Relaxed structures: AgAlS2

In AgAlS2, one Al atom in 8 was replaced by Ti, Hg or Pb. All runs used one cell of 32 atoms, in which the atoms and the lattice relaxed.

Ti substituting for Al in AgAlS2 (I-42d), 1 in 8, spin-polarized, relaxed in r2SCAN (VASP):
{"group": "I-4", "cell": {"a": 8.076, "c": 20.96}, "sites": [["Ag", "4e", 0, 0, 0.25], ["Ag", "4f", 0, 0.5, 0.5044], ["Ag", "8g", 0.2469, 0.253, 0.6253], ["Al", "2a", 0, 0, 0], ["Al", "2b", 0, 0, 0.5], ["Al", "2c", 0, 0.5, 0.25], ["Al", "8g", 0.2427, 0.2545, 0.3769], ["S", "8g", 0.0169, 0.2313, 0.4396], ["S", "8g", 0.0207, 0.7268, 0.1873], ["S", "8g", 0.0259, 0.2247, 0.9369], ["S", "8g", 0.0269, 0.7348, 0.6842], ["Ti", "2d", 0, 0.5, 0.75]]}

Ti substituting for Al in AgAlS2 (I-42d), 1 in 8, spin-polarized, relaxed in PBEsol (VASP):
{"group": "I-4", "cell": {"a": 7.941, "c": 21.113}, "sites": [["Ag", "4e", 0, 0, 0.2504], ["Ag", "4f", 0, 0.5, 0.5039], ["Ag", "8g", 0.245, 0.2526, 0.6258], ["Al", "2a", 0, 0, 0], ["Al", "2b", 0, 0, 0.5], ["Al", "2c", 0, 0.5, 0.25], ["Al", "8g", 0.243, 0.255, 0.3767], ["S", "8g", 0.0127, 0.2349, 0.4393], ["S", "8g", 0.0161, 0.7311, 0.1874], ["S", "8g", 0.0213, 0.2287, 0.9368], ["S", "8g", 0.0245, 0.7367, 0.6853], ["Ti", "2d", 0, 0.5, 0.75]]}

Hg substituting for Al in AgAlS2 (I-42d), 1 in 8, spin-polarized, relaxed in r2SCAN (VASP):
{"group": "I-4", "cell": {"a": 8.085, "c": 21.125}, "sites": [["Ag", "4e", 0, 0, 0.2511], ["Ag", "4f", 0, 0.5, 0.507], ["Ag", "8g", 0.241, 0.2504, 0.1217], ["Al", "2a", 0, 0, 0], ["Al", "2b", 0, 0, 0.5], ["Al", "2c", 0, 0.5, 0.25], ["Al", "8g", 0.2407, 0.2506, 0.3771], ["Hg", "2d", 0, 0.5, 0.75], ["S", "8g", 0.0168, 0.7505, 0.6787], ["S", "8g", 0.0191, 0.2346, 0.442], ["S", "8g", 0.0253, 0.727, 0.1876], ["S", "8g", 0.0265, 0.2232, 0.9364]]}

Hg substituting for Al in AgAlS2 (I-42d), 1 in 8, spin-polarized, relaxed in PBEsol (VASP):
{"group": "I-4", "cell": {"a": 7.954, "c": 21.294}, "sites": [["Ag", "4e", 0, 0, 0.2515], ["Ag", "4f", 0, 0.5, 0.5067], ["Ag", "8g", 0.2398, 0.2538, 0.1214], ["Al", "2a", 0, 0, 0], ["Al", "2b", 0, 0, 0.5], ["Al", "2c", 0, 0.5, 0.25], ["Al", "8g", 0.2426, 0.25, 0.3766], ["Hg", "2d", 0, 0.5, 0.75], ["S", "8g", 0.012, 0.7517, 0.6793], ["S", "8g", 0.0179, 0.2383, 0.4419], ["S", "8g", 0.0208, 0.227, 0.9361], ["S", "8g", 0.0213, 0.7319, 0.1879]]}

Pb substituting for Al in AgAlS2 (I-42d), 1 in 8, spin-polarized, relaxed in r2SCAN (VASP):
{"group": "I-4", "cell": {"a": 8.13, "c": 21.198}, "sites": [["Ag", "4e", 0, 0, 0.2457], ["Ag", "4f", 0, 0.5, 0.5099], ["Ag", "8g", 0.2404, 0.2485, 0.1214], ["Al", "2a", 0, 0, 0], ["Al", "2b", 0, 0, 0.5], ["Al", "2c", 0, 0.5, 0.25], ["Al", "8g", 0.2356, 0.2549, 0.3793], ["Pb", "2d", 0, 0.5, 0.75], ["S", "8g", 0.0156, 0.2365, 0.4436], ["S", "8g", 0.0199, 0.7628, 0.6756], ["S", "8g", 0.0253, 0.7245, 0.1869], ["S", "8g", 0.0293, 0.2212, 0.9362]]}

Pb substituting for Al in AgAlS2 (I-42d), 1 in 8, spin-polarized, relaxed in PBEsol (VASP):
{"group": "I-4", "cell": {"a": 7.995, "c": 21.375}, "sites": [["Ag", "4e", 0, 0, 0.2458], ["Ag", "4f", 0, 0.5, 0.5095], ["Ag", "8g", 0.2419, 0.2502, 0.1215], ["Al", "2a", 0, 0, 0], ["Al", "2b", 0, 0, 0.5], ["Al", "2c", 0, 0.5, 0.25], ["Al", "8g", 0.2363, 0.2552, 0.379], ["Pb", "2d", 0, 0.5, 0.75], ["S", "8g", 0.0128, 0.2404, 0.4435], ["S", "8g", 0.0169, 0.7664, 0.6764], ["S", "8g", 0.0205, 0.7287, 0.1869], ["S", "8g", 0.0242, 0.2249, 0.9359]]}
